Relaxed structures: Cd3Zn3S2Se4

One point defect at a time was put into Cd3Zn3S2Se4: S vacancy (next to 4 Cd); Se-on-S antisite (next to 4 Cd); Cd-on-Zn antisite (next to 3 S and 1 Se). The perfect cell has 48 atoms. Its lattice was held, and the atoms relaxed.

Cd3Zn3S2Se4 (P3m1), relaxed in r2SCAN+D4:
{"group": "P3m1", "cell": {"a": 4.072, "c": 20.303}, "sites": [["Cd", "1a", 0, 0, 0.1671], ["Cd", "1a", 0, 0, 0.8249], ["Cd", "1b", "1/3", "2/3", 0.3361], ["S", "1b", "1/3", "2/3", 0.2122], ["S", "1b", "1/3", "2/3", 0.5416], ["Se", "1a", 0, 0, 0.0372], ["Se", "1a", 0, 0, 0.3898], ["Se", "1a", 0, 0, 0.6955], ["Se", "1b", "1/3", "2/3", 0.8788], ["Zn", "1a", 0, 0, 0.51], ["Zn", "1b", "1/3", "2/3", 0.6562], ["Zn", "1b", "1/3", "2/3", 0.9989]]}

A neutral S vacancy (next to 4 Cd) in Cd3Zn3S2Se4 (P3m1), 48-atom cell, relaxed in HSE06:
{"group": "P3m1", "cell": {"a": 8.225, "c": 20.379}, "sites": [["Cd", "1a", 0, 0, 0.301], ["Cd", "1b", "1/3", "2/3", 0.1714], ["Cd", "1b", "1/3", "2/3", 0.827], ["Cd", "3d", 0.3115, 0.1558, 0.1757], ["Cd", "3d", 0.3353, 0.1677, 0.8267], ["Cd", "3d", 0.503, 0.006, 0.3395], ["S", "1a", 0, 0, 0.5404], ["S", "3d", 0.5008, 0.0015, 0.2136], ["S", "3d", 0.5011, 0.0023, 0.5382], ["Se", "1a", 0, 0, 0.8791], ["Se", "1b", "1/3", "2/3", 0.0408], ["Se", "1b", "1/3", "2/3", 0.3874], ["Se", "1b", "1/3", "2/3", 0.6955], ["Se", "3d", 0.3095, 0.1547, 0.3815], ["Se", "3d", 0.3291, 0.1645, 0.0436], ["Se", "3d", 0.334, 0.167, 0.696], ["Se", "3d", 0.5002, 0.0003, 0.8815], ["Zn", "1a", 0, 0, 0.6562], ["Zn", "1a", 0, 0, 0], ["Zn", "1b", "1/3", "2/3", 0.5073], ["Zn", "3d", 0.3287, 0.1643, 0.5041], ["Zn", "3d", 0.5003, 0.0007, 0.0036], ["Zn", "3d", 0.5005, 0.0009, 0.6544]]}

A neutral S vacancy (next to 4 Cd) in Cd3Zn3S2Se4 (P3m1), 48-atom cell, relaxed in PBEsol:
{"group": "P3m1", "cell": {"a": 8.121, "c": 20.201}, "sites": [["Cd", "1a", 0, 0, 0.2972], ["Cd", "1b", "1/3", "2/3", 0.1722], ["Cd", "1b", "1/3", "2/3", 0.8265], ["Cd", "3d", 0.304, 0.152, 0.1767], ["Cd", "3d", 0.3364, 0.1682, 0.8262], ["Cd", "3d", 0.5037, 0.0075, 0.3392], ["S", "1a", 0, 0, 0.5404], ["S", "3d", 0.5013, 0.0027, 0.5376], ["S", "3d", 0.5015, 0.003, 0.2138], ["Se", "1a", 0, 0, 0.8792], ["Se", "1b", "1/3", "2/3", 0.0414], ["Se", "1b", "1/3", "2/3", 0.3876], ["Se", "1b", "1/3", "2/3", 0.695], ["Se", "3d", 0.3048, 0.1524, 0.3812], ["Se", "3d", 0.3281, 0.1641, 0.0443], ["Se", "3d", 0.3343, 0.1671, 0.6956], ["Se", "3d", 0.5, 0.0001, 0.8826], ["Zn", "1a", 0, 0, 0.656], ["Zn", "1a", 0, 0, 0.9997], ["Zn", "1b", "1/3", "2/3", 0.5072], ["Zn", "3d", 0.3283, 0.1642, 0.5039], ["Zn", "3d", 0.5005, 0.001, 0.0046], ["Zn", "3d", 0.5006, 0.0011, 0.6537]]}

A neutral S vacancy (next to 4 Cd) in Cd3Zn3S2Se4 (P3m1), 48-atom cell, relaxed in r2SCAN:
{"group": "P3m1", "cell": {"a": 8.18, "c": 20.363}, "sites": [["Cd", "1a", 0, 0, 0.2995], ["Cd", "1b", "1/3", "2/3", 0.1714], ["Cd", "1b", "1/3", "2/3", 0.8266], ["Cd", "3d", 0.3044, 0.1522, 0.1761], ["Cd", "3d", 0.336, 0.168, 0.8262], ["Cd", "3d", 0.5033, 0.0066, 0.3393], ["S", "1a", 0, 0, 0.5406], ["S", "3d", 0.5012, 0.0025, 0.5381], ["S", "3d", 0.5014, 0.0029, 0.2136], ["Se", "1a", 0, 0, 0.8794], ["Se", "1b", "1/3", "2/3", 0.0408], ["Se", "1b", "1/3", "2/3", 0.3881], ["Se", "1b", "1/3", "2/3", 0.695], ["Se", "3d", 0.3076, 0.1538, 0.382], ["Se", "3d", 0.3285, 0.1643, 0.0437], ["Se", "3d", 0.3342, 0.1671, 0.6955], ["Se", "3d", 0.5001, 0.0002, 0.8825], ["Zn", "1a", 0, 0, 0.6559], ["Zn", "1a", 0, 0, 0.9996], ["Zn", "1b", "1/3", "2/3", 0.5073], ["Zn", "3d", 0.3284, 0.1642, 0.5041], ["Zn", "3d", 0.5004, 0.0009, 0.004], ["Zn", "3d", 0.5005, 0.001, 0.6538]]}

A neutral S vacancy (next to 4 Cd) in Cd3Zn3S2Se4 (P3m1), 48-atom cell, relaxed in r2SCAN+D4:
{"group": "P3m1", "cell": {"a": 8.144, "c": 20.303}, "sites": [["Cd", "1a", 0, 0, 0.2993], ["Cd", "1b", "1/3", "2/3", 0.1717], ["Cd", "1b", "1/3", "2/3", 0.8265], ["Cd", "3d", 0.3005, 0.1503, 0.1764], ["Cd", "3d", 0.3364, 0.1682, 0.826], ["Cd", "3d", 0.5034, 0.0068, 0.3388], ["S", "1a", 0, 0, 0.5406], ["S", "3d", 0.5013, 0.0025, 0.5379], ["S", "3d", 0.5019, 0.0038, 0.2133], ["Se", "1a", 0, 0, 0.8794], ["Se", "1b", "1/3", "2/3", 0.041], ["Se", "1b", "1/3", "2/3", 0.388], ["Se", "1b", "1/3", "2/3", 0.695], ["Se", "3d", 0.307, 0.1535, 0.382], ["Se", "3d", 0.3281, 0.1641, 0.0441], ["Se", "3d", 0.3343, 0.1671, 0.6954], ["Se", "3d", 0.5001, 0.0003, 0.8829], ["Zn", "1a", 0, 0, 0.6559], ["Zn", "1a", 0, 0, 0.9994], ["Zn", "1b", "1/3", "2/3", 0.5072], ["Zn", "3d", 0.3284, 0.1642, 0.5041], ["Zn", "3d", 0.5005, 0.001, 0.6537], ["Zn", "3d", 0.5005, 0.0011, 0.0045]]}

A neutral Se-on-S antisite (next to 4 Cd) in Cd3Zn3S2Se4 (P3m1), 48-atom cell, relaxed in HSE06:
{"group": "P3m1", "cell": {"a": 8.225, "c": 20.379}, "sites": [["Cd", "1a", 0, 0, 0.3426], ["Cd", "1b", "1/3", "2/3", 0.1672], ["Cd", "1b", "1/3", "2/3", 0.8255], ["Cd", "3d", 0.0007, 0.5003, 0.3359], ["Cd", "3d", 0.3327, 0.1664, 0.8255], ["Cd", "3d", 0.3407, 0.1703, 0.1662], ["S", "1a", 0, 0, 0.5413], ["S", "3d", 0.0005, 0.5003, 0.5419], ["S", "3d", 0.0008, 0.5004, 0.2117], ["Se", "1a", 0, 0, 0.2137], ["Se", "1a", 0, 0, 0.8782], ["Se", "1b", "1/3", "2/3", 0.037], ["Se", "1b", "1/3", "2/3", 0.3885], ["Se", "1b", "1/3", "2/3", 0.696], ["Se", "3d", 0.3331, 0.1666, 0.6959], ["Se", "3d", 0.3343, 0.1672, 0.0364], ["Se", "3d", 0.3375, 0.1688, 0.3897], ["Se", "3d", 0.5, 0, 0.8774], ["Zn", "1a", 0, 0, 0.6565], ["Zn", "1a", 0, 0, 0.9991], ["Zn", "1b", "1/3", "2/3", 0.5097], ["Zn", "3d", 0.0002, 0.5001, 0.657], ["Zn", "3d", 0.0004, 0.5002, 0.9981], ["Zn", "3d", 0.3345, 0.1672, 0.5103]]}

A neutral Se-on-S antisite (next to 4 Cd) in Cd3Zn3S2Se4 (P3m1), 48-atom cell, relaxed in PBEsol:
{"group": "P3m1", "cell": {"a": 8.121, "c": 20.201}, "sites": [["Cd", "1a", 0, 0, 0.3428], ["Cd", "1b", "1/3", "2/3", 0.1668], ["Cd", "1b", "1/3", "2/3", 0.8248], ["Cd", "3d", 0.0009, 0.5004, 0.3355], ["Cd", "3d", 0.3325, 0.1663, 0.8248], ["Cd", "3d", 0.3409, 0.1704, 0.1657], ["S", "1a", 0, 0, 0.5413], ["S", "3d", 0.0006, 0.5003, 0.542], ["S", "3d", 0.001, 0.5005, 0.2119], ["Se", "1a", 0, 0, 0.2141], ["Se", "1a", 0, 0, 0.8787], ["Se", "1b", "1/3", "2/3", 0.0367], ["Se", "1b", "1/3", "2/3", 0.3895], ["Se", "1b", "1/3", "2/3", 0.6957], ["Se", "3d", 0.3331, 0.1665, 0.6955], ["Se", "3d", 0.3344, 0.1672, 0.0361], ["Se", "3d", 0.3381, 0.1691, 0.3906], ["Se", "3d", 0.5, 0.0001, 0.8778], ["Zn", "1a", 0, 0, 0.6562], ["Zn", "1a", 0, 0, 0.9992], ["Zn", "1b", "1/3", "2/3", 0.5103], ["Zn", "3d", 0.0002, 0.5001, 0.6568], ["Zn", "3d", 0.0005, 0.5002, 0.998], ["Zn", "3d", 0.3345, 0.1673, 0.5109]]}

A neutral Se-on-S antisite (next to 4 Cd) in Cd3Zn3S2Se4 (P3m1), 48-atom cell, relaxed in r2SCAN:
{"group": "P3m1", "cell": {"a": 8.18, "c": 20.363}, "sites": [["Cd", "1a", 0, 0, 0.3429], ["Cd", "1b", "1/3", "2/3", 0.1666], ["Cd", "1b", "1/3", "2/3", 0.8248], ["Cd", "3d", 0.0007, 0.5004, 0.3359], ["Cd", "3d", 0.3327, 0.1663, 0.8248], ["Cd", "3d", 0.3406, 0.1703, 0.1655], ["S", "1a", 0, 0, 0.5416], ["S", "3d", 0.0006, 0.5003, 0.5422], ["S", "3d", 0.0008, 0.5004, 0.212], ["Se", "1a", 0, 0, 0.2142], ["Se", "1a", 0, 0, 0.8787], ["Se", "1b", "1/3", "2/3", 0.0365], ["Se", "1b", "1/3", "2/3", 0.3897], ["Se", "1b", "1/3", "2/3", 0.6956], ["Se", "3d", 0.3331, 0.1666, 0.6955], ["Se", "3d", 0.3343, 0.1672, 0.0359], ["Se", "3d", 0.3378, 0.1689, 0.3909], ["Se", "3d", 0.5, 0, 0.8779], ["Zn", "1a", 0, 0, 0.6562], ["Zn", "1a", 0, 0, 0.9988], ["Zn", "1b", "1/3", "2/3", 0.5101], ["Zn", "3d", 0.0002, 0.5001, 0.6567], ["Zn", "3d", 0.0005, 0.5002, 0.9978], ["Zn", "3d", 0.3345, 0.1673, 0.5108]]}

A neutral Se-on-S antisite (next to 4 Cd) in Cd3Zn3S2Se4 (P3m1), 48-atom cell, relaxed in r2SCAN+D4:
{"group": "P3m1", "cell": {"a": 8.144, "c": 20.303}, "sites": [["Cd", "1a", 0, 0, 0.3429], ["Cd", "1b", "1/3", "2/3", 0.1664], ["Cd", "1b", "1/3", "2/3", 0.8246], ["Cd", "3d", 0.0008, 0.5004, 0.3357], ["Cd", "3d", 0.3326, 0.1663, 0.8246], ["Cd", "3d", 0.3406, 0.1703, 0.1653], ["S", "1a", 0, 0, 0.5416], ["S", "3d", 0.0006, 0.5003, 0.5422], ["S", "3d", 0.0008, 0.5004, 0.2121], ["Se", "1a", 0, 0, 0.2144], ["Se", "1a", 0, 0, 0.8788], ["Se", "1b", "1/3", "2/3", 0.0365], ["Se", "1b", "1/3", "2/3", 0.39], ["Se", "1b", "1/3", "2/3", 0.6956], ["Se", "3d", 0.3331, 0.1666, 0.6954], ["Se", "3d", 0.3343, 0.1671, 0.0359], ["Se", "3d", 0.338, 0.169, 0.3911], ["Se", "3d", 0.5, 0.0001, 0.878], ["Zn", "1a", 0, 0, 0.6561], ["Zn", "1a", 0, 0, 0.9989], ["Zn", "1b", "1/3", "2/3", 0.5103], ["Zn", "3d", 0.0002, 0.5001, 0.6567], ["Zn", "3d", 0.0005, 0.5002, 0.9978], ["Zn", "3d", 0.3345, 0.1673, 0.5109]]}

A neutral Cd-on-Zn antisite (next to 3 S and 1 Se) in Cd3Zn3S2Se4 (P3m1), 48-atom cell, relaxed in HSE06:
{"group": "P3m1", "cell": {"a": 8.225, "c": 20.379}, "sites": [["Cd", "1a", 0, 0, 0.1687], ["Cd", "1a", 0, 0, 0.5093], ["Cd", "1a", 0, 0, 0.8247], ["Cd", "1c", "2/3", "1/3", 0.3357], ["Cd", "3d", 0.0001, 0.5, 0.8271], ["Cd", "3d", 0.1693, 0.3387, 0.3344], ["Cd", "3d", 0.5004, 0.0009, 0.1668], ["S", "1c", "2/3", "1/3", 0.2115], ["S", "1c", "2/3", "1/3", 0.5414], ["S", "3d", 0.1675, 0.3351, 0.2104], ["S", "3d", 0.1745, 0.349, 0.5436], ["Se", "1a", 0, 0, 0.0382], ["Se", "1a", 0, 0, 0.3805], ["Se", "1a", 0, 0, 0.6949], ["Se", "1c", "2/3", "1/3", 0.8788], ["Se", "3d", 0, 0.5, 0.0369], ["Se", "3d", 0.1659, 0.3318, 0.8784], ["Se", "3d", 0.5003, 0.0005, 0.3885], ["Se", "3d", 0.5008, 0.0016, 0.6976], ["Zn", "1c", "2/3", "1/3", 0.6567], ["Zn", "1c", "2/3", "1/3", 0.9992], ["Zn", "3d", 0.0016, 0.5008, 0.5096], ["Zn", "3d", 0.1661, 0.3322, 0.9992], ["Zn", "3d", 0.1686, 0.3373, 0.6585]]}

A neutral Cd-on-Zn antisite (next to 3 S and 1 Se) in Cd3Zn3S2Se4 (P3m1), 48-atom cell, relaxed in PBEsol:
{"group": "P3m1", "cell": {"a": 8.121, "c": 20.201}, "sites": [["Cd", "1a", 0, 0, 0.1685], ["Cd", "1a", 0, 0, 0.5096], ["Cd", "1a", 0, 0, 0.8238], ["Cd", "1c", "2/3", "1/3", 0.3353], ["Cd", "3d", 0.0001, 0.5, 0.8265], ["Cd", "3d", 0.1697, 0.3395, 0.3342], ["Cd", "3d", 0.5004, 0.0009, 0.1663], ["S", "1c", "2/3", "1/3", 0.2115], ["S", "1c", "2/3", "1/3", 0.5414], ["S", "3d", 0.1676, 0.3353, 0.2106], ["S", "3d", 0.175, 0.3499, 0.5438], ["Se", "1a", 0, 0, 0.0381], ["Se", "1a", 0, 0, 0.3809], ["Se", "1a", 0, 0, 0.6944], ["Se", "1c", "2/3", "1/3", 0.8793], ["Se", "3d", 0.0001, 0.5001, 0.0366], ["Se", "3d", 0.1657, 0.3315, 0.8788], ["Se", "3d", 0.5005, 0.0009, 0.3894], ["Se", "3d", 0.5009, 0.0017, 0.6974], ["Zn", "1c", "2/3", "1/3", 0.6565], ["Zn", "1c", "2/3", "1/3", 0.9993], ["Zn", "3d", 0.0011, 0.5005, 0.5102], ["Zn", "3d", 0.166, 0.3321, 0.9992], ["Zn", "3d", 0.1687, 0.3373, 0.6584]]}

A neutral Cd-on-Zn antisite (next to 3 S and 1 Se) in Cd3Zn3S2Se4 (P3m1), 48-atom cell, relaxed in r2SCAN:
{"group": "P3m1", "cell": {"a": 8.18, "c": 20.363}, "sites": [["Cd", "1a", 0, 0, 0.1682], ["Cd", "1a", 0, 0, 0.5097], ["Cd", "1a", 0, 0, 0.8238], ["Cd", "1c", "2/3", "1/3", 0.3358], ["Cd", "3d", 0.0001, 0.5001, 0.8266], ["Cd", "3d", 0.1697, 0.3395, 0.3344], ["Cd", "3d", 0.5005, 0.001, 0.166], ["S", "1c", "2/3", "1/3", 0.2118], ["S", "1c", "2/3", "1/3", 0.5418], ["S", "3d", 0.1677, 0.3354, 0.2107], ["S", "3d", 0.1752, 0.3504, 0.5441], ["Se", "1a", 0, 0, 0.0378], ["Se", "1a", 0, 0, 0.3811], ["Se", "1a", 0, 0, 0.6942], ["Se", "1c", "2/3", "1/3", 0.8793], ["Se", "3d", 0.0001, 0.5, 0.0364], ["Se", "3d", 0.1657, 0.3315, 0.8789], ["Se", "3d", 0.5003, 0.0007, 0.3898], ["Se", "3d", 0.5008, 0.0017, 0.6973], ["Zn", "1c", "2/3", "1/3", 0.6565], ["Zn", "1c", "2/3", "1/3", 0.999], ["Zn", "3d", 0.0015, 0.5007, 0.5101], ["Zn", "3d", 0.166, 0.3321, 0.9989], ["Zn", "3d", 0.1688, 0.3376, 0.6583]]}

A neutral Cd-on-Zn antisite (next to 3 S and 1 Se) in Cd3Zn3S2Se4 (P3m1), 48-atom cell, relaxed in r2SCAN+D4:
{"group": "P3m1", "cell": {"a": 8.144, "c": 20.303}, "sites": [["Cd", "1a", 0, 0, 0.1683], ["Cd", "1a", 0, 0, 0.5095], ["Cd", "1a", 0, 0, 0.8234], ["Cd", "1c", "2/3", "1/3", 0.3355], ["Cd", "3d", 0.0002, 0.5001, 0.8264], ["Cd", "3d", 0.17, 0.34, 0.3343], ["Cd", "3d", 0.5005, 0.001, 0.1658], ["S", "1c", "2/3", "1/3", 0.2118], ["S", "1c", "2/3", "1/3", 0.5418], ["S", "3d", 0.1678, 0.3355, 0.2107], ["S", "3d", 0.1752, 0.3504, 0.5441], ["Se", "1a", 0, 0, 0.038], ["Se", "1a", 0, 0, 0.381], ["Se", "1a", 0, 0, 0.6941], ["Se", "1c", "2/3", "1/3", 0.8794], ["Se", "3d", 0.0001, 0.5, 0.0363], ["Se", "3d", 0.1656, 0.3313, 0.879], ["Se", "3d", 0.5005, 0.001, 0.39], ["Se", "3d", 0.5008, 0.0017, 0.6973], ["Zn", "1c", "2/3", "1/3", 0.6565], ["Zn", "1c", "2/3", "1/3", 0.999], ["Zn", "3d", 0.0012, 0.5006, 0.5103], ["Zn", "3d", 0.166, 0.3319, 0.999], ["Zn", "3d", 0.1688, 0.3376, 0.6583]]}
